Crystal record: Mn2SeTe (P4/mmm)

Mn2SeTe was derived from Cd2SeTe (Amm2; itself made from CdTe by substitution) by replacing Cd by Mn.

Method
PBE: plane-wave DFT (VASP), gave the structure
MACE-MPA-0: machine-learned potential, relaxed for itself
MS2: meta-GGA DFT (GPAW), relaxed for itself

Computing times, on virtual CPUs of a shared server
Method | k-points | One run
PBE (VASP) | 7×9×9 | not given
MS2 (GPAW) | 7×9×9 | 3.3 min on 8 CPUs
MACE-MPA-0 | n/a | under 1 s on 1 CPU
One run is the wall time to compute the 4-atom cell from scratch, at fixed geometry with those k-points, plus any analysis of its bands, orbitals and charges, which differs between methods.

The cell's proportions changed by 25% as it relaxed. The density of states is a broadened average over interpolated bands, and can be 20% or more from the value at the Fermi level itself. The formation energy's elemental references include antiferromagnetic fcc Mn. Bulk Mn2SeTe was computed with parallel spins. At its relaxed geometry under PBE, the lower of two antiparallel starts ends about 100 meV per magnetic atom lower, so the moment, gap and stability given are not the ground state's.

Structure
The crystal is tetragonal (P4/mmm). Its primitive cell in fractional coordinates:
a, b, c = 5.578, 3.96, 3.96 Å; α, β, γ = 90°, 90°, 90°
Se 0 0.75 0.75
Mn 0 0.25 0.25
Mn 0.5 0.75 0.75
Te 0.5 0.25 0.25

Properties
Property | Method and value
Formation energy (eV/atom) | PBE gives −0.153, MACE-MPA-0 gives −0.209
Spin moment per atom (μB) | PBE gives 2.30, MS2 gives 2.42
Volume per atom (Å³) | PBE gives 21.87, MACE-MPA-0 gives 22.09, MS2 gives 21.89
Bulk modulus (GPa) | MACE-MPA-0 gives 48
Density of states at E_F (states/eV per atom) | PBE gives 0.56, MS2 gives 0.30
Highest phonon at Γ (cm⁻¹) | PBE gives 189, MACE-MPA-0 gives 179

It has no band gap in PBE, and the states at the Fermi level are mainly Mn d. In GPAW, PBE gives a formation energy of −0.104 eV/atom.

Stability
At 0 K, PBE finds no imaginary vibration at the zone centre.